Relaxed structures: LiSbSe2

In LiSbSe2, every Li atom was replaced by Ag or Au. Each began in the structure of LiSbSe2, and the atoms and the lattice relaxed within its symmetry.

LiSbSe2 (P3m1), unstable to distortion according to a learned potential, relaxed in LDA (VASP):
{"group": "P3m1", "cell": {"a": 4.703, "c": 5.69}, "sites": [["Li", "1b", "1/3", "2/3", 0.9348], ["Sb", "1c", "2/3", "1/3", 0.4754], ["Se", "1b", "1/3", "2/3", 0.4079], ["Se", "1c", "2/3", "1/3", 0.9219]]}

LiSbSe2 (P3m1), unstable to distortion according to a learned potential, relaxed in r2SCAN (VASP):
{"group": "P3m1", "cell": {"a": 4.765, "c": 5.963}, "sites": [["Li", "1b", "1/3", "2/3", 0.9429], ["Sb", "1c", "2/3", "1/3", 0.483], ["Se", "1b", "1/3", "2/3", 0.409], ["Se", "1c", "2/3", "1/3", 0.9051]]}

LiSbSe2 (P3m1), unstable to distortion according to a learned potential, relaxed in PBE (CP2K):
{"group": "P3m1", "cell": {"a": 4.803, "c": 5.987}, "sites": [["Li", "1b", "1/3", "2/3", 0.9407], ["Sb", "1c", "2/3", "1/3", 0.4835], ["Se", "1b", "1/3", "2/3", 0.406], ["Se", "1c", "2/3", "1/3", 0.9098]]}

AgSbSe2 (P3m1), unstable to distortion according to a learned potential, relaxed in LDA (VASP):
{"group": "P3m1", "cell": {"a": 4.638, "c": 6.012}, "sites": [["Ag", "1b", "1/3", "2/3", 0.9666], ["Sb", "1c", "2/3", "1/3", 0.4739], ["Se", "1b", "1/3", "2/3", 0.4012], ["Se", "1c", "2/3", "1/3", 0.8983]]}

AgSbSe2 (P3m1), unstable to distortion according to a learned potential, relaxed in r2SCAN (VASP):
{"group": "P3m1", "cell": {"a": 4.732, "c": 6.225}, "sites": [["Ag", "1b", "1/3", "2/3", 0.9707], ["Sb", "1c", "2/3", "1/3", 0.4791], ["Se", "1b", "1/3", "2/3", 0.4041], ["Se", "1c", "2/3", "1/3", 0.8862]]}

AuSbSe2 (P3m1), unstable to distortion according to a learned potential, relaxed in LDA (VASP):
{"group": "P3m1", "cell": {"a": 4.596, "c": 6.073}, "sites": [["Au", "1b", "1/3", "2/3", 0.9729], ["Sb", "1c", "2/3", "1/3", 0.4742], ["Se", "1b", "1/3", "2/3", 0.3945], ["Se", "1c", "2/3", "1/3", 0.8984]]}

AuSbSe2 (P3m1), unstable to distortion according to a learned potential, relaxed in r2SCAN (VASP):
{"group": "P3m1", "cell": {"a": 4.681, "c": 6.237}, "sites": [["Au", "1b", "1/3", "2/3", 0.9812], ["Sb", "1c", "2/3", "1/3", 0.4767], ["Se", "1b", "1/3", "2/3", 0.3956], ["Se", "1c", "2/3", "1/3", 0.8865]]}
